In2Si (C2/m)

This crystal was modelled from In2Sn (C2/m) by replacing Sn by Si.

The geometry is from PBEsol (our DFT code, 420 eV cutoff) under symmetry constraints. Values from the machine-learned potential PET-OMAD-S and SOGGA11 (VASP) follow a separate relaxation.

Computing times, on virtual CPUs of a shared Intel Xeon server
Method | k-points | One run
PBEsol (our DFT code) | 9×9×6 | 75 s on 1 CPU
SOGGA11 (VASP) | 9×9×6 | not given
PET-OMAD-S | n/a | under 1 s on 1 CPU
One run is the wall time to compute the 6-atom cell from scratch, at fixed geometry with those k-points, plus any analysis of its bands, orbitals and charges, which differs between methods.

The cell's proportions changed by 49% as it relaxed. A machine-learned potential finds that this structure, once disturbed, distorts and gains at least 18 meV per atom. SOGGA11 is a GGA of the Minnesota family, which keeps the gradient expansion to second order and was otherwise fitted to molecules. The density of states is a broadened average over interpolated bands, and can be 20% or more from the value at the Fermi level itself.

data_In2Si
_symmetry_space_group_name_H-M 'C2/m'
_symmetry_Int_Tables_number 12
_cell_length_a 11.151
_cell_length_b 3.547
_cell_length_c 7.436
_cell_angle_alpha 90
_cell_angle_beta 113.35
_cell_angle_gamma 90
loop_
_atom_site_label
_atom_site_fract_x
_atom_site_fract_y
_atom_site_fract_z
In1 0.025 0 0.7183
In2 0.6641 0 0.1139
Si1 0.3097 0 0.4613

Property | PBEsol | PET-OMAD-S | SOGGA11
Formation energy (eV/atom) | 0.179 | 0.190 | 0.170
Volume per atom (Å³) | 22.50 | 22.60 | 24.33
Density of states at E_F (states/eV per atom) | 0.38 | n/a | 0.41
Highest phonon at Γ (cm⁻¹) | 332 | 331 | n/a

It has no band gap in PBEsol, and the states at the Fermi level are mainly In p, Si p and In s. r2SCAN in our DFT code has no result, as its relaxation didn't settle in 14 steps. The hybrid HSE06 in our DFT code has no result, as it relaxes the crystal to another structure.

At 0 K, PBEsol finds it unstable against strain. In PBEsol it is unstable against its elements.